Relaxed structures: BaSrZr2O6

A uniaxial stress strained BaSrZr2O6 along [100]. Positive strain is tensile. Indices refer to the conventional cell of the ordered crystal (Imm2). The atoms and the rest of the lattice relaxed, so that the only stress is the imposed one.

BaSrZr2O6 (Imm2), relaxed in rSCAN (VASP):
{"group": "Imm2", "cell": {"a": 5.884, "b": 8.279, "c": 5.897}, "sites": [["Ba", "2b", 0, 0.5, 0.4993], ["O", "2a", 0, 0, 0.0717], ["O", "2b", 0, 0.5, 0.9515], ["O", "8e", 0.2422, 0.2179, 0.7413], ["Sr", "2a", 0, 0, 0.5102], ["Zr", "4d", 0, 0.2497, 0.001]]}

BaSrZr2O6 (Imm2), -2% uniaxial strain along [100], relaxed in r2SCAN (VASP):
{"group": "Imm2", "cell": {"a": 5.775, "b": 8.319, "c": 5.945}, "sites": [["Ba", "2a", 0, 0, 0.5001], ["O", "2a", 0, 0, 0.95], ["O", "2b", 0, 0.5, 0.0712], ["O", "8e", 0.2427, 0.2827, 0.7417], ["Sr", "2b", 0, 0.5, 0.5091], ["Zr", "4d", 0, 0.2502, 0.0013]]}

BaSrZr2O6 (Imm2), -2% uniaxial strain along [100], relaxed in PBEsol (VASP):
{"group": "Imm2", "cell": {"a": 5.741, "b": 8.263, "c": 5.916}, "sites": [["Ba", "2a", 0, 0, 0.4995], ["O", "2a", 0, 0, 0.9448], ["O", "2b", 0, 0.5, 0.0766], ["O", "8e", 0.2423, 0.2859, 0.7414], ["Sr", "2b", 0, 0.5, 0.5107], ["Zr", "4d", 0, 0.2503, 0.0015]]}

BaSrZr2O6 (Imm2), -2% uniaxial strain along [100], relaxed in rSCAN (VASP):
{"group": "Imm2", "cell": {"a": 5.767, "b": 8.306, "c": 5.937}, "sites": [["Ba", "2a", 0, 0, 0.5001], ["O", "2a", 0, 0, 0.9495], ["O", "2b", 0, 0.5, 0.072], ["O", "8e", 0.2425, 0.2831, 0.7415], ["Sr", "2b", 0, 0.5, 0.5095], ["Zr", "4d", 0, 0.2502, 0.0014]]}

BaSrZr2O6 (Imm2), -1% uniaxial strain along [100], relaxed in r2SCAN (VASP):
{"group": "Imm2", "cell": {"a": 5.834, "b": 8.304, "c": 5.925}, "sites": [["Ba", "2b", 0, 0.5, 0.4997], ["O", "2a", 0, 0, 0.0712], ["O", "2b", 0, 0.5, 0.9508], ["O", "8e", 0.2425, 0.2177, 0.7416], ["Sr", "2a", 0, 0, 0.5096], ["Zr", "4d", 0, 0.2498, 0.0012]]}

BaSrZr2O6 (Imm2), -1% uniaxial strain along [100], relaxed in PBEsol (VASP):
{"group": "Imm2", "cell": {"a": 5.799, "b": 8.25, "c": 5.896}, "sites": [["Ba", "2b", 0, 0.5, 0.4991], ["O", "2a", 0, 0, 0.0765], ["O", "2b", 0, 0.5, 0.9458], ["O", "8e", 0.2422, 0.2146, 0.7413], ["Sr", "2a", 0, 0, 0.5111], ["Zr", "4d", 0, 0.2497, 0.0013]]}

BaSrZr2O6 (Imm2), -1% uniaxial strain along [100], relaxed in rSCAN (VASP):
{"group": "Imm2", "cell": {"a": 5.825, "b": 8.292, "c": 5.917}, "sites": [["Ba", "2b", 0, 0.5, 0.4997], ["O", "2a", 0, 0, 0.0718], ["O", "2b", 0, 0.5, 0.9505], ["O", "8e", 0.2424, 0.2174, 0.7414], ["Sr", "2a", 0, 0, 0.5098], ["Zr", "4d", 0, 0.2497, 0.0012]]}

BaSrZr2O6 (Imm2), +1% uniaxial strain along [100], relaxed in r2SCAN (VASP):
{"group": "Imm2", "cell": {"a": 5.952, "b": 8.278, "c": 5.887}, "sites": [["Ba", "2b", 0, 0.5, 0.4988], ["O", "2a", 0, 0, 0.071], ["O", "2b", 0, 0.5, 0.9529], ["O", "8e", 0.2421, 0.2186, 0.7414], ["Sr", "2a", 0, 0, 0.5103], ["Zr", "4d", 0, 0.2496, 0.0007]]}

BaSrZr2O6 (Imm2), +1% uniaxial strain along [100], relaxed in PBEsol (VASP):
{"group": "Imm2", "cell": {"a": 5.917, "b": 8.226, "c": 5.855}, "sites": [["Ba", "2b", 0, 0.5, 0.4981], ["O", "2a", 0, 0, 0.0764], ["O", "2b", 0, 0.5, 0.9479], ["O", "8e", 0.2418, 0.2156, 0.741], ["Sr", "2a", 0, 0, 0.5119], ["Zr", "4d", 0, 0.2495, 0.0008]]}

BaSrZr2O6 (Imm2), +1% uniaxial strain along [100], relaxed in rSCAN (VASP):
{"group": "Imm2", "cell": {"a": 5.943, "b": 8.266, "c": 5.878}, "sites": [["Ba", "2b", 0, 0.5, 0.4988], ["O", "2a", 0, 0, 0.0716], ["O", "2b", 0, 0.5, 0.9526], ["O", "8e", 0.242, 0.2183, 0.7412], ["Sr", "2a", 0, 0, 0.5105], ["Zr", "4d", 0, 0.2496, 0.0007]]}

BaSrZr2O6 (Imm2), +2% uniaxial strain along [100], relaxed in r2SCAN (VASP):
{"group": "Imm2", "cell": {"a": 6.011, "b": 8.266, "c": 5.868}, "sites": [["Ba", "2a", 0, 0, 0.4983], ["O", "2a", 0, 0, 0.954], ["O", "2b", 0, 0.5, 0.071], ["O", "8e", 0.2419, 0.281, 0.7413], ["Sr", "2b", 0, 0.5, 0.5106], ["Zr", "4d", 0, 0.2504, 0.0004]]}

BaSrZr2O6 (Imm2), +2% uniaxial strain along [100], relaxed in PBEsol (VASP):
{"group": "Imm2", "cell": {"a": 5.975, "b": 8.215, "c": 5.836}, "sites": [["Ba", "2a", 0, 0, 0.4975], ["O", "2a", 0, 0, 0.949], ["O", "2b", 0, 0.5, 0.0764], ["O", "8e", 0.2416, 0.284, 0.7409], ["Sr", "2b", 0, 0.5, 0.5123], ["Zr", "4d", 0, 0.2505, 0.0005]]}

BaSrZr2O6 (Imm2), +2% uniaxial strain along [100], relaxed in rSCAN (VASP):
{"group": "Imm2", "cell": {"a": 6.002, "b": 8.253, "c": 5.86}, "sites": [["Ba", "2a", 0, 0, 0.4982], ["O", "2a", 0, 0, 0.9537], ["O", "2b", 0, 0.5, 0.0717], ["O", "8e", 0.2418, 0.2813, 0.7412], ["Sr", "2b", 0, 0.5, 0.5109], ["Zr", "4d", 0, 0.2505, 0.0004]]}

BaSrZr2O6 (Imm2), +2% uniaxial strain along [100], other dimensions held, relaxed in r2SCAN (VASP):
{"group": "Imm2", "cell": {"a": 6.011, "b": 8.292, "c": 5.906}, "sites": [["Ba", "2a", 0, 0, 0.4987], ["O", "2a", 0, 0, 0.9545], ["O", "2b", 0, 0.5, 0.0693], ["O", "8e", 0.2423, 0.2804, 0.7416], ["Sr", "2b", 0, 0.5, 0.5102], ["Zr", "4d", 0, 0.2504, 0.0004]]}

BaSrZr2O6 (Imm2), +2% uniaxial strain along [100], other dimensions held, relaxed in PBEsol (VASP):
{"group": "Imm2", "cell": {"a": 5.975, "b": 8.238, "c": 5.875}, "sites": [["Ba", "2a", 0, 0, 0.4981], ["O", "2a", 0, 0, 0.9493], ["O", "2b", 0, 0.5, 0.0749], ["O", "8e", 0.2419, 0.2834, 0.7412], ["Sr", "2b", 0, 0.5, 0.5119], ["Zr", "4d", 0, 0.2505, 0.0005]]}

BaSrZr2O6 (Imm2), +2% uniaxial strain along [100], other dimensions held, relaxed in rSCAN (VASP):
{"group": "Imm2", "cell": {"a": 6.002, "b": 8.279, "c": 5.897}, "sites": [["Ba", "2a", 0, 0, 0.4987], ["O", "2a", 0, 0, 0.954], ["O", "2b", 0, 0.5, 0.0701], ["O", "8e", 0.2421, 0.2807, 0.7414], ["Sr", "2b", 0, 0.5, 0.5105], ["Zr", "4d", 0, 0.2504, 0.0005]]}
